Relaxed structures: Ti2CN

In Ti2CN, one Ti atom in 16 (next to 4 C and 2 N) was replaced by V, Zr or Nb. All runs used one cell of 32 atoms, in which the atoms and the lattice relaxed.

V substituting for Ti (next to 4 C and 2 N) in Ti2CN (P4/mmm), 1 in 16, relaxed in PBE (VASP):
{"group": "I4/mmm", "cell": {"a": 8.554, "c": 8.562}, "sites": [["C", "8i", 0, 0.2502, 0], ["C", "8j", 0, 0.248, 0.5], ["N", "4d", 0, 0.5, 0.25], ["N", "4e", 0, 0, 0.2499], ["N", "8f", 0.25, 0.25, 0.25], ["Ti", "2a", 0, 0, 0], ["Ti", "4c", 0, 0.5, 0], ["Ti", "8h", 0.2494, 0.2494, 0.5], ["Ti", "16n", 0, 0.2483, 0.2513], ["V", "2b", 0, 0, 0.5]]}

Zr substituting for Ti (next to 4 C and 2 N) in Ti2CN (P4/mmm), 1 in 16, relaxed in PBE (VASP):
{"group": "I4/mmm", "cell": {"a": 8.641, "c": 8.618}, "sites": [["C", "8i", 0, 0.2497, 0], ["C", "8j", 0, 0.2569, 0.5], ["N", "4d", 0, 0.5, 0.25], ["N", "4e", 0, 0, 0.2437], ["N", "8f", 0.25, 0.25, 0.25], ["Ti", "2a", 0, 0, 0], ["Ti", "4c", 0, 0.5, 0], ["Ti", "8h", 0.2484, 0.2484, 0], ["Ti", "16n", 0, 0.2525, 0.2488], ["Zr", "2b", 0, 0, 0.5]]}

Nb substituting for Ti (next to 4 C and 2 N) in Ti2CN (P4/mmm), 1 in 16, relaxed in PBE (VASP):
{"group": "I4/mmm", "cell": {"a": 8.606, "c": 8.591}, "sites": [["C", "8i", 0, 0.25, 0], ["C", "8j", 0, 0.253, 0.5], ["N", "4d", 0, 0.5, 0.25], ["N", "4e", 0, 0, 0.2465], ["N", "8f", 0.25, 0.25, 0.25], ["Nb", "2b", 0, 0, 0.5], ["Ti", "2a", 0, 0, 0], ["Ti", "4c", 0, 0.5, 0], ["Ti", "8h", 0.2493, 0.2493, 0], ["Ti", "16n", 0, 0.251, 0.2496]]}
